Relaxed structures: Ca2SnGeSe4

In Ca2SnGeSe4, one Ge atom in 4 was replaced by Li or Al. All runs used one cell of 32 atoms, in which the atoms and the lattice relaxed.

Li substituting for Ge in Ca2SnGeSe4 (P2/m), 1 in 4, relaxed in r2SCAN:
{"group": "C2/m", "cell": {"a": 14.419, "b": 16.594, "c": 8.373, "beta": 125.07}, "sites": [["Ca", "2a", 0, 0, 0], ["Ca", "2b", 0, 0.5, 0], ["Ca", "4g", 0, 0.2505, 0], ["Ca", "8j", 0.2496, 0.1245, 0.9988], ["Ge", "2d", 0, 0.5, 0.5], ["Ge", "4h", 0, 0.2429, 0.5], ["Li", "2c", 0, 0, 0.5], ["Se", "4i", 0.2477, 0.5, 0.7528], ["Se", "4i", 0.2488, 0, 0.7505], ["Se", "8j", 0.0004, 0.1271, 0.7455], ["Se", "8j", 0.0016, 0.3758, 0.7453], ["Se", "8j", 0.246, 0.2488, 0.7512], ["Sn", "8j", 0.2499, 0.3758, 0.4954]]}

Li substituting for Ge in Ca2SnGeSe4 (P2/m), 1 in 4, relaxed in PBEsol:
{"group": "C2/m", "cell": {"a": 14.255, "b": 16.378, "c": 8.294, "beta": 125.01}, "sites": [["Ca", "2a", 0, 0, 0], ["Ca", "2b", 0, 0.5, 0], ["Ca", "4g", 0, 0.2498, 0], ["Ca", "8j", 0.2487, 0.1244, 0.9973], ["Ge", "2d", 0, 0.5, 0.5], ["Ge", "4h", 0, 0.2471, 0.5], ["Li", "2c", 0, 0, 0.5], ["Se", "4i", 0.2467, 0.5, 0.7516], ["Se", "4i", 0.2487, 0, 0.751], ["Se", "8j", 0.0002, 0.1269, 0.7448], ["Se", "8j", 0.0023, 0.3753, 0.7439], ["Se", "8j", 0.2453, 0.2497, 0.7506], ["Sn", "8j", 0.2484, 0.1244, 0.5017]]}

Li substituting for Ge in Ca2SnGeSe4 (P2/m), 1 in 4, relaxed in HSE06:
{"group": "C2/m", "cell": {"a": 14.41, "b": 16.589, "c": 8.377, "beta": 125.0}, "sites": [["Ca", "2a", 0, 0, 0], ["Ca", "2b", 0, 0.5, 0], ["Ca", "4g", 0, 0.2505, 0], ["Ca", "8j", 0.2495, 0.1245, 0.999], ["Ge", "2d", 0, 0.5, 0.5], ["Ge", "4h", 0, 0.2427, 0.5], ["Li", "2c", 0, 0, 0.5], ["Se", "4i", 0.2472, 0.5, 0.7519], ["Se", "4i", 0.2492, 0, 0.75], ["Se", "8j", 0.0002, 0.1273, 0.7443], ["Se", "8j", 0.0012, 0.3759, 0.744], ["Se", "8j", 0.2457, 0.2486, 0.7503], ["Sn", "8j", 0.2495, 0.3758, 0.495]]}

Al substituting for Ge in Ca2SnGeSe4 (P2/m), 1 in 4, relaxed in r2SCAN:
{"group": "C2/m", "cell": {"a": 14.459, "b": 16.645, "c": 8.395, "beta": 125.13}, "sites": [["Al", "2c", 0, 0, 0.5], ["Ca", "2a", 0, 0, 0], ["Ca", "2b", 0, 0.5, 0], ["Ca", "4g", 0, 0.249, 0], ["Ca", "8j", 0.2489, 0.3751, 0.9985], ["Ge", "2d", 0, 0.5, 0.5], ["Ge", "4h", 0, 0.2458, 0.5], ["Se", "4i", 0.2421, 0, 0.7474], ["Se", "4i", 0.2466, 0.5, 0.7515], ["Se", "8j", 0.0018, 0.3748, 0.7467], ["Se", "8j", 0.0031, 0.1209, 0.7403], ["Se", "8j", 0.2474, 0.2498, 0.7532], ["Sn", "8j", 0.2487, 0.3754, 0.4976]]}

Al substituting for Ge in Ca2SnGeSe4 (P2/m), 1 in 4, relaxed in PBEsol:
{"group": "C2/m", "cell": {"a": 14.298, "b": 16.438, "c": 8.307, "beta": 125.12}, "sites": [["Al", "2c", 0, 0, 0.5], ["Ca", "2a", 0, 0, 0], ["Ca", "2b", 0, 0.5, 0], ["Ca", "4g", 0, 0.2478, 0], ["Ca", "8j", 0.2491, 0.3751, 0.9988], ["Ge", "2d", 0, 0.5, 0.5], ["Ge", "4h", 0, 0.2486, 0.5], ["Se", "4i", 0.2405, 0, 0.7459], ["Se", "4i", 0.2455, 0.5, 0.7503], ["Se", "8j", 0.002, 0.374, 0.7454], ["Se", "8j", 0.0032, 0.1191, 0.7377], ["Se", "8j", 0.2469, 0.2502, 0.7528], ["Sn", "8j", 0.25, 0.1246, 0.5005]]}

Al substituting for Ge in Ca2SnGeSe4 (P2/m), 1 in 4, relaxed in HSE06:
{"group": "C2/m", "cell": {"a": 14.459, "b": 16.645, "c": 8.394, "beta": 125.14}, "sites": [["Al", "2c", 0, 0, 0.5], ["Ca", "2a", 0, 0, 0], ["Ca", "2b", 0, 0.5, 0], ["Ca", "4g", 0, 0.249, 0], ["Ca", "8j", 0.2489, 0.3751, 0.9985], ["Ge", "2d", 0, 0.5, 0.5], ["Ge", "4h", 0, 0.246, 0.5], ["Se", "4i", 0.2414, 0, 0.7461], ["Se", "4i", 0.2458, 0.5, 0.7502], ["Se", "8j", 0.0016, 0.3747, 0.7453], ["Se", "8j", 0.003, 0.1204, 0.7389], ["Se", "8j", 0.2468, 0.2498, 0.7521], ["Sn", "8j", 0.249, 0.3755, 0.4978]]}
